Computed properties of LaRhCo2 (R-3m)

LaRhCo2 was built from LaRuCo2 (R-3m) by replacing Ru by Fe, then replacing Fe by Rh.

How was it computed?
We optimised the atoms and lattice with plane-wave r2SCAN in our DFT code, keeping the symmetry. We then ran PBEsol+SOC (VASP) on the result. For comparison we relaxed it with the hybrid HSE06 (our DFT code) and PBEsol (our DFT code).

Computing times, on virtual CPUs of a shared AMD EPYC server
Method | k-points | One run
r2SCAN (our DFT code) | 11×11×11 | 92 s on 1 CPU
PBEsol (our DFT code) | 11×11×11 | 2.4 min on 1 CPU
PBEsol+SOC (VASP) | 11×11×11 | not given
r2SCAN (our DFT code, second run) | 11×11×11 | 86 s on 1 CPU
HSE06 (our DFT code) | 9×9×9 | 42 s on 12 CPUs
PBEsol+DMFT (w2dynamics) | 10×10×10 | not given
One run is the wall time to compute the 4-atom cell from scratch, at fixed geometry with those k-points, plus any analysis of its bands, orbitals and charges, which differs between methods. DMFT's k-points and times are for primitive cells, which can have fewer atoms, and one run covers its bands and all the iterations of its loop.

r2SCAN tends to overstate a metal's moments. HSE06 tends to make a metal's bands too wide and its moments too large, so a GGA is often nearer to measurement. The density of states is a broadened average over interpolated bands, and can be 20% or more from the value at the Fermi level itself. The spins were started parallel, and another order may lie lower.

What does the calculation predict?
Property | Method and value
Formation energy (eV/atom) | r2SCAN gives −0.156, HSE06 gives −0.347, PBEsol gives −0.110
Spin moment per atom (μB) | r2SCAN gives 0.86, HSE06 gives 1.03, PBEsol gives 0.45, PBEsol+SOC gives 0.54
Volume per atom (Å³) | r2SCAN gives 19.18, HSE06 gives 19.98, PBEsol gives 17.97
Bulk modulus (GPa) | PBEsol gives 117
Density of states at E_F (states/eV per atom) | r2SCAN gives 0.75, HSE06 gives 0.38, PBEsol gives 1.19, PBEsol+SOC gives 1.42
Shear modulus (GPa) | PBEsol gives 43
Highest phonon at Γ (cm⁻¹) | r2SCAN gives 249, HSE06 gives 246, PBEsol gives 244

It has no band gap in r2SCAN. It has none in HSE06 either. Dynamical mean-field theory (PBEsol+DMFT in w2dynamics; U = 7.3 eV and J = 0.88 eV on Co d; U = 4.5 eV and J = 0.67 eV on Rh d; no 4f states) describes the paramagnet at 600 K. Such results depend on U and J. The paramagnet is a metal whose quasiparticles are damped, so its mass enhancement is rough. It has a mass enhancement of 2.3 and unscreened d moments of up to 0.8 μB.

What is known of its stability?
At 0 K, r2SCAN finds no imaginary vibration at the zone centre, though HSE06 finds it unstable, with imaginary vibration at the zone centre (down to 40i cm⁻¹).

Where are the atoms?
The crystal is trigonal (R-3m). Its primitive cell in fractional coordinates:
a, b, c = 4.218, 4.218, 5.544 Å; α, β, γ = 112.36°, 90°, 60°
Co 0.1862 0.6275 0.4413
Co 0.8138 0.3725 0.5587
Rh 0.5 0 0.5
La 0 0 0